Relaxed structures: Pt4Ag

Films of Pt4Ag were cut with (0001) or (10-11) faces. Each has the bulk's composition, and bare surfaces. Indices refer to the conventional cell of the ordered crystal (R-3m). On the cubic axes of the simpler crystal in which Ag and Pt aren't told apart, (0001) is of the type {111} and (10-11) is of the type {733}. The in-plane lattice was held at the bulk's, and all atoms relaxed.

The (0001) surface of Pt4Ag (R-3m), 11.6 Å film, relaxed in r2SCAN:
5
Lattice="2.7725 0 0 -1.3862 2.4011 0 0 0 22.2781" pbc="T T F"
Pt 0 0 6.435
Pt 1.386 0.8 8.77
Ag 0 1.601 11.139
Pt 0 0 13.509
Pt 1.386 0.8 15.843

The (0001) surface of Pt4Ag (R-3m), 11.6 Å film, relaxed in PBEsol:
5
Lattice="2.7616 0 0 -1.3808 2.3916 0 0 0 22.2781" pbc="T T F"
Pt 0 0 6.499
Pt 1.381 0.797 8.8
Ag 0 1.594 11.139
Pt 0 0 13.478
Pt 1.381 0.797 15.779
